Relaxed structures: BaSrSi

One point defect at a time was put into BaSrSi: Sr vacancy; Sr-on-Ba antisite. The perfect cell has 24 atoms. Its lattice was held, and the atoms relaxed.

BaSrSi (Pnma), relaxed in r2SCAN+D3(BJ)-ATM:
{"group": "Pnma", "cell": {"a": 8.539, "b": 5.223, "c": 9.567}, "sites": [["Ba", "4c", 0.0254, 0.75, 0.176], ["Si", "4c", 0.2331, 0.25, 0.3971], ["Sr", "4c", 0.1453, 0.75, 0.5792]]}

A neutral Sr vacancy in BaSrSi (Pnma), 24-atom cell, spin-polarized, relaxed in r2SCAN:
23
Lattice="-8.5982 5.252 0 8.5982 5.252 0 0 5.252 -9.6109" pbc="T T T"
Sr 5.511 11.817 -8.79
Si 2.265 11.817 -8.701
Si 2.132 6.565 -8.569
Ba -0.393 9.456 -7.943
Ba -0.393 14.178 -7.943
Ba 4.193 8.885 -6.628
Ba -4.405 9.497 -6.628
Si -2.046 6.565 -5.779
Si -1.881 11.817 -5.702
Sr 1.503 11.817 -5.554
Sr 1.152 6.565 -5.529
Sr -1.198 3.923 -4.066
Sr -1.198 9.207 -4.066
Si 2.078 3.966 -3.817
Si 2.078 9.164 -3.817
Ba -3.966 6.565 -2.985
Ba 4.5 6.565 -3.034
Ba 0.15 1.313 -1.694
Ba 0.088 6.565 -1.618
Si -2.311 3.829 -1.067
Si -2.311 9.301 -1.067
Sr 3.05 3.897 -0.735
Sr -5.548 3.981 -0.735

A neutral Sr vacancy in BaSrSi (Pnma), 24-atom cell, spin-polarized, relaxed in PBEsol:
23
Lattice="-8.4184 5.1536 0 8.4184 5.1536 0 0 5.1536 -9.5225" pbc="T T T"
Sr 5.44 11.596 -8.72
Si 2.231 11.596 -8.609
Si 2.01 6.442 -8.474
Ba -0.365 9.251 -7.875
Ba -0.365 13.94 -7.875
Ba 4.102 8.699 -6.595
Ba -4.316 9.339 -6.595
Si -2.067 6.442 -5.719
Si -1.838 11.596 -5.678
Sr 1.102 6.442 -5.488
Sr 1.506 11.596 -5.503
Sr -1.192 3.847 -4.033
Sr -1.192 9.037 -4.033
Si 2.056 3.899 -3.762
Si 2.056 8.985 -3.762
Ba 4.393 6.442 -2.996
Ba -3.888 6.442 -2.942
Ba 0.159 1.288 -1.687
Ba 0.099 6.442 -1.601
Si -2.246 3.769 -1.066
Si -2.246 9.115 -1.066
Sr 2.983 3.792 -0.704
Sr -5.435 3.938 -0.704

A neutral Sr vacancy in BaSrSi (Pnma), 24-atom cell, spin-polarized, relaxed in r2SCAN+D3(BJ)-ATM:
23
Lattice="-8.5387 5.223 0 8.5387 5.223 0 0 5.223 -9.5672" pbc="T T T"
Sr 5.484 11.752 -8.753
Si 2.255 11.752 -8.659
Si 2.109 6.529 -8.532
Ba -0.378 9.395 -7.897
Ba -0.378 14.109 -7.897
Ba 4.171 8.839 -6.615
Ba -4.368 9.442 -6.615
Si -2.039 6.529 -5.753
Si -1.869 11.752 -5.679
Sr 1.147 6.529 -5.499
Sr 1.502 11.752 -5.532
Sr -1.197 3.905 -4.044
Sr -1.197 9.152 -4.044
Si 2.067 3.942 -3.801
Si 2.067 9.115 -3.801
Ba -3.947 6.529 -2.965
Ba 4.46 6.529 -3.022
Ba 0.148 1.306 -1.7
Ba 0.07 6.529 -1.599
Si -2.293 3.818 -1.053
Si -2.293 9.24 -1.053
Sr 3.024 3.875 -0.735
Sr -5.515 3.96 -0.735

A neutral Sr-on-Ba antisite in BaSrSi (Pnma), 24-atom cell, relaxed in r2SCAN:
24
Lattice="-8.5982 5.252 0 8.5982 5.252 0 0 5.252 -9.6109" pbc="T T T"
Sr -3.048 11.817 -8.861
Sr 5.509 11.817 -8.858
Si 2.298 6.565 -8.628
Si 2.265 11.817 -8.626
Ba -0.221 9.169 -7.925
Ba -0.221 14.465 -7.925
Ba -4.505 9.217 -6.473
Ba 4.093 9.165 -6.473
Si -1.994 6.565 -5.799
Si -2.037 11.817 -5.75
Sr 1.268 6.565 -5.555
Sr 1.252 11.817 -5.563
Sr -1.251 3.94 -4.041
Sr -1.251 9.19 -4.041
Si 2.021 3.956 -3.818
Si 2.021 9.175 -3.818
Ba -4.075 6.565 -3.121
Sr 4.541 6.565 -3.136
Ba 0.192 1.313 -1.682
Ba 0.25 6.565 -1.711
Si -2.31 3.919 -0.997
Si -2.31 9.211 -0.997
Sr -5.543 3.936 -0.767
Sr 3.055 3.943 -0.767

A neutral Sr-on-Ba antisite in BaSrSi (Pnma), 24-atom cell, relaxed in PBEsol:
24
Lattice="-8.4184 5.1536 0 8.4184 5.1536 0 0 5.1536 -9.5225" pbc="T T T"
Sr -2.98 11.596 -8.784
Sr 5.399 11.596 -8.783
Si 2.232 6.442 -8.525
Si 2.202 11.596 -8.529
Ba -0.223 9.001 -7.852
Ba -0.223 14.19 -7.852
Ba -4.414 9.045 -6.413
Ba 4.004 8.993 -6.413
Si -1.97 6.442 -5.769
Si -2.008 11.596 -5.725
Sr 1.244 6.442 -5.499
Sr 1.234 11.596 -5.506
Sr -1.226 3.865 -4.012
Sr -1.226 9.019 -4.012
Si 1.999 3.881 -3.762
Si 1.999 9.003 -3.762
Ba -3.982 6.442 -3.093
Sr 4.438 6.442 -3.1
Ba 0.192 1.288 -1.664
Ba 0.243 6.442 -1.691
Si -2.244 3.848 -1.011
Si -2.244 9.036 -1.011
Sr -5.433 3.866 -0.751
Sr 2.985 3.864 -0.751

A neutral Sr-on-Ba antisite in BaSrSi (Pnma), 24-atom cell, relaxed in r2SCAN+D3(BJ)-ATM:
24
Lattice="-8.5387 5.223 0 8.5387 5.223 0 0 5.223 -9.5672" pbc="T T T"
Sr -3.021 11.752 -8.819
Sr 5.475 11.752 -8.817
Si 2.28 6.529 -8.588
Si 2.247 11.752 -8.586
Ba -0.215 9.119 -7.884
Ba -0.215 14.384 -7.884
Ba 4.069 9.115 -6.449
Ba -4.47 9.166 -6.449
Si -1.983 6.529 -5.775
Si -2.024 11.752 -5.725
Sr 1.264 6.529 -5.532
Sr 1.249 11.752 -5.537
Sr -1.246 3.919 -4.022
Sr -1.246 9.139 -4.022
Si 2.011 3.935 -3.799
Si 2.011 9.123 -3.799
Ba -4.05 6.529 -3.101
Sr 4.502 6.529 -3.116
Ba 0.186 1.306 -1.68
Ba 0.242 6.529 -1.708
Si -2.292 3.898 -0.995
Si -2.292 9.16 -0.995
Sr -5.51 3.915 -0.763
Sr 3.028 3.92 -0.763
